Relaxed structures: CuInSSe

In CuInSSe, every Cu atom was replaced by Li or Au. Each began in the structure of CuInSSe, and the atoms and the lattice relaxed within its symmetry.

CuInSSe (I212121), relaxed in PBEsol (our DFT code):
{"group": "I2_12_12_1", "cell": {"a": 5.611, "b": 5.622, "c": 11.336}, "sites": [["Cu", "4c", 0, 0.25, 0.6395], ["In", "4c", 0, 0.25, 0.1275], ["S", "4a", 0.2228, 0, 0.75], ["Se", "4b", 0.25, 0.4591, 0.5]]}

CuInSSe (I212121), relaxed in PBE0 (VASP):
{"group": "I2_12_12_1", "cell": {"a": 5.66, "b": 5.66, "c": 11.445}, "sites": [["Cu", "4c", 0, 0.25, 0.1106], ["In", "4c", 0, 0.25, 0.6229], ["S", "4b", 0.25, 0.0141, 0], ["Se", "4a", 0.2199, 0.5, 0.25]]}

CuInSSe (I212121), relaxed in optB88-vdW (CP2K):
{"group": "I2_12_12_1", "cell": {"a": 5.738, "b": 5.742, "c": 11.603}, "sites": [["Cu", "4c", 0, 0.25, 0.6398], ["In", "4c", 0, 0.25, 0.1273], ["S", "4a", 0.2254, 0, 0.75], ["Se", "4b", 0.25, 0.4613, 0.5]]}

LiInSSe (I212121), relaxed in PBEsol (our DFT code):
{"group": "I2_12_12_1", "cell": {"a": 5.72, "b": 5.881, "c": 11.415}, "sites": [["In", "4c", 0, 0.25, 0.6242], ["Li", "4c", 0, 0.25, 0.1103], ["S", "4b", 0.25, 0.0031, 0.5], ["Se", "4a", 0.2278, 0.5, 0.25]]}

LiInSSe (I212121), relaxed in HSE06 (our DFT code):
{"group": "I2_12_12_1", "cell": {"a": 5.786, "b": 5.903, "c": 11.469}, "sites": [["In", "4c", 0, 0.25, 0.6233], ["Li", "4c", 0, 0.25, 0.1117], ["S", "4b", 0.25, 0.0052, 0.5], ["Se", "4a", 0.2338, 0.5, 0.25]]}

LiInSSe (I212121), relaxed in optB88-vdW (CP2K):
{"group": "I2_12_12_1", "cell": {"a": 5.787, "b": 5.935, "c": 11.621}, "sites": [["In", "4c", 0, 0.25, 0.624], ["Li", "4c", 0, 0.25, 0.111], ["S", "4b", 0.25, 0.0013, 0], ["Se", "4a", 0.2242, 0.5, 0.25]]}

AuInSSe (I212121), unstable to distortion according to a learned potential, relaxed in PBEsol (our DFT code):
{"group": "I2_12_12_1", "cell": {"a": 5.848, "b": 5.871, "c": 11.752}, "sites": [["Au", "4c", 0, 0.25, 0.1018], ["In", "4c", 0, 0.25, 0.6261], ["S", "4b", 0.25, 0.0078, 0.5], ["Se", "4a", 0.2306, 0.5, 0.25]]}

AuInSSe (I212121), unstable to distortion according to a learned potential, relaxed in r2SCAN (our DFT code) (doubtful: this method may have relaxed the cell to another structure than the given one):
{"group": "I2_12_12_1", "cell": {"a": 5.686, "b": 6.097, "c": 12.009}, "sites": [["Au", "4c", 0, 0.25, 0.0487], ["In", "4c", 0, 0.25, 0.643], ["S", "4b", 0.25, 0.0429, 0.5], ["Se", "4a", 0.2187, 0.5, 0.25]]}

AuInSSe (I212121), unstable to distortion according to a learned potential, relaxed in HSE06 (our DFT code) (doubtful: this method may have relaxed the cell to another structure than the given one):
{"group": "I2_12_12_1", "cell": {"a": 5.808, "b": 6.051, "c": 11.831}, "sites": [["Au", "4c", 0, 0.25, 0.0642], ["In", "4c", 0, 0.25, 0.6378], ["S", "4b", 0.25, 0.035, 0.5], ["Se", "4a", 0.2277, 0.5, 0.25]]}

AuInSSe (I212121), unstable to distortion according to a learned potential, relaxed in PBE0 (VASP) (doubtful: this method may have relaxed the cell to another structure than the given one):
{"group": "I2_12_12_1", "cell": {"a": 5.79, "b": 6.049, "c": 11.83}, "sites": [["Au", "4c", 0, 0.25, 0.0638], ["In", "4c", 0, 0.25, 0.6381], ["S", "4b", 0.25, 0.0357, 0.5], ["Se", "4a", 0.2273, 0.5, 0.25]]}

AuInSSe (I212121), unstable to distortion according to a learned potential, relaxed in optB88-vdW (CP2K):
{"group": "I2_12_12_1", "cell": {"a": 5.933, "b": 6.033, "c": 11.962}, "sites": [["Au", "4c", 0, 0.25, 0.0961], ["In", "4c", 0, 0.25, 0.629], ["S", "4b", 0.25, 0.0146, 0.5], ["Se", "4a", 0.228, 0.5, 0.25]]}
